Relaxed structures: RuGa2Al6

One point defect at a time was put into RuGa2Al6: Ru-on-Al antisite (13-fold site); Ga vacancy; Al-on-Ga antisite. The perfect cell has 27 atoms. Its lattice was held, and the atoms relaxed.

A neutral Ru-on-Al antisite (13-fold site) in RuGa2Al6 (P31m), 27-atom cell, relaxed in r2SCAN:
27
Lattice="7.1009 0 3.2613 -3.5505 6.1496 3.2613 -3.5505 -6.1496 3.2613" pbc="T T T"
Al -0.911 -1.662 1.485
Al 1.894 -0.042 1.485
Al -1.022 1.77 1.811
Al 1.289 -2.232 3.09
Al -2.37 -3.757 3.214
Al -2.628 -0.214 3.241
Ru 0.008 -0.013 3.24
Al 4.438 0.174 3.214
Al 1.5 2.169 3.241
Ru -2.165 3.75 3.774
Ga -0.03 -4.088 4.645
Ga 3.556 -2.018 4.645
Al 2.524 -4.373 4.84
Al -0.969 1.678 4.752
Ga -3.638 1.936 4.839
Ga 0.142 4.118 4.839
Al -0.942 -1.696 4.88
Al 1.94 -0.033 4.88
Al -5.272 -0.102 5.038
Al 2.724 4.515 5.038
Ga -3.564 -2.053 5.117
Ga 3.56 2.06 5.117
Ru 3.431 -5.942 6.541
Al -2.535 0 6.488
Ru 0 0 6.517
Al 1.268 2.195 6.488
Al 1.323 -2.291 6.581

A neutral Ru-on-Al antisite (13-fold site) in RuGa2Al6 (P31m), 27-atom cell, relaxed in PBEsol:
27
Lattice="7.0978 0 3.2682 -3.5489 6.1469 3.2682 -3.5489 -6.1469 3.2682" pbc="T T T"
Al -0.905 -1.658 1.491
Al 1.888 -0.045 1.491
Al -1.019 1.765 1.827
Al 1.293 -2.24 3.095
Al -2.381 -3.743 3.236
Ru 0.01 -0.018 3.249
Al 4.432 0.191 3.236
Al -2.635 -0.224 3.254
Al 1.512 2.17 3.254
Ru -2.165 3.749 3.765
Ga -0.032 -4.096 4.644
Ga 3.563 -2.02 4.644
Al 2.53 -4.381 4.845
Al -0.968 1.677 4.76
Ga -3.64 1.935 4.832
Ga 0.145 4.12 4.832
Al -0.937 -1.698 4.893
Al 1.939 -0.038 4.893
Al -5.284 -0.102 5.043
Al 2.731 4.525 5.043
Ga -3.578 -2.05 5.153
Ga 3.564 2.073 5.153
Al -2.534 0.006 6.492
Ru 0 0.001 6.522
Al 1.262 2.197 6.492
Ru 3.429 -5.939 6.564
Al 1.33 -2.304 6.583

A neutral Ga vacancy in RuGa2Al6 (P31m), 27-atom cell, relaxed in r2SCAN:
{"group": "R3", "cell": {"a": 12.299, "c": 9.784}, "sites": [["Al", "9b", 0.0853, 0.8786, 0.0051], ["Al", "9b", 0.0853, 0.8823, 0.3246], ["Al", "9b", 0.0913, 0.8789, 0.6702], ["Al", "9b", 0.1794, 0.423, 0.5001], ["Al", "9b", 0.1836, 0.4253, 0.1662], ["Al", "9b", 0.1902, 0.4304, 0.8329], ["Ga", "3a", 0, 0, 0.5057], ["Ga", "3a", 0, 0, 0.8322], ["Ga", "9b", 0.0007, 0.6613, 0.1662], ["Ru", "9b", 0.0021, 0.334, 0.9998]]}

A neutral Ga vacancy in RuGa2Al6 (P31m), 27-atom cell, relaxed in PBEsol:
{"group": "R3", "cell": {"a": 12.294, "c": 9.804}, "sites": [["Al", "9b", 0.0844, 0.8841, 0.3263], ["Al", "9b", 0.0847, 0.8787, 0.004], ["Al", "9b", 0.091, 0.8779, 0.6696], ["Al", "9b", 0.1788, 0.4225, 0.4987], ["Al", "9b", 0.1824, 0.4239, 0.1678], ["Al", "9b", 0.1896, 0.4306, 0.8325], ["Ga", "3a", 0, 0, 0.5081], ["Ga", "3a", 0, 0, 0.8312], ["Ga", "9b", 0.0006, 0.662, 0.1658], ["Ru", "9b", 0.0025, 0.3337, 0.9998]]}

A neutral Al-on-Ga antisite in RuGa2Al6 (P31m), 27-atom cell, relaxed in r2SCAN:
{"group": "R3", "cell": {"a": 12.299, "c": 9.784}, "sites": [["Al", "3a", 0, 0, 0.1666], ["Al", "9b", 0.0865, 0.88, 0.6669], ["Al", "9b", 0.0888, 0.8761, 0.0032], ["Al", "9b", 0.0891, 0.8764, 0.33], ["Al", "9b", 0.1811, 0.4217, 0.8328], ["Al", "9b", 0.1818, 0.4242, 0.5007], ["Al", "9b", 0.1825, 0.4258, 0.1665], ["Ga", "3a", 0, 0, 0.4891], ["Ga", "3a", 0, 0, 0.8439], ["Ga", "9b", 0.0002, 0.665, 0.1667], ["Ru", "9b", 0.0005, 0.3338, 0.3333]]}

A neutral Al-on-Ga antisite in RuGa2Al6 (P31m), 27-atom cell, relaxed in PBEsol:
{"group": "R3", "cell": {"a": 12.294, "c": 9.804}, "sites": [["Al", "3a", 0, 0, 0.1669], ["Al", "9b", 0.0863, 0.8796, 0.6669], ["Al", "9b", 0.0883, 0.8758, 0.0024], ["Al", "9b", 0.0886, 0.876, 0.3308], ["Al", "9b", 0.1805, 0.4217, 0.8328], ["Al", "9b", 0.1812, 0.4239, 0.5008], ["Al", "9b", 0.1818, 0.4252, 0.1664], ["Ga", "3a", 0, 0, 0.4907], ["Ga", "3a", 0, 0, 0.8421], ["Ga", "9b", 0.0002, 0.6652, 0.1667], ["Ru", "9b", 0.0005, 0.3337, 0.3334]]}
